Relaxed structures: HfTiMoN3

In HfTiMoN3, every Mo atom was replaced by V, Ru or W. Each began in the structure of HfTiMoN3, and the atoms and the lattice relaxed within its symmetry.

HfTiRuN3 (P3m1), relaxed in PBEsol (ABINIT):
{"group": "P3m1", "cell": {"a": 3.175, "c": 6.909}, "sites": [["Hf", "1c", "2/3", "1/3", 0.6776], ["N", "1a", 0, 0, 0.8515], ["N", "1b", "1/3", "2/3", 0.4917], ["N", "1c", "2/3", "1/3", 0.1542], ["Ru", "1b", "1/3", "2/3", 0.0106], ["Ti", "1a", 0, 0, 0.3145]]}

HfTiWN3 (P3m1), unstable to distortion according to a learned potential, relaxed in PBEsol (ABINIT):
{"group": "P3m1", "cell": {"a": 3.056, "c": 7.561}, "sites": [["Hf", "1c", "2/3", "1/3", 0.6624], ["N", "1a", 0, 0, 0.8394], ["N", "1b", "1/3", "2/3", 0.4885], ["N", "1c", "2/3", "1/3", 0.1719], ["Ti", "1a", 0, 0, 0.3308], ["W", "1b", "1/3", "2/3", 0.007]]}
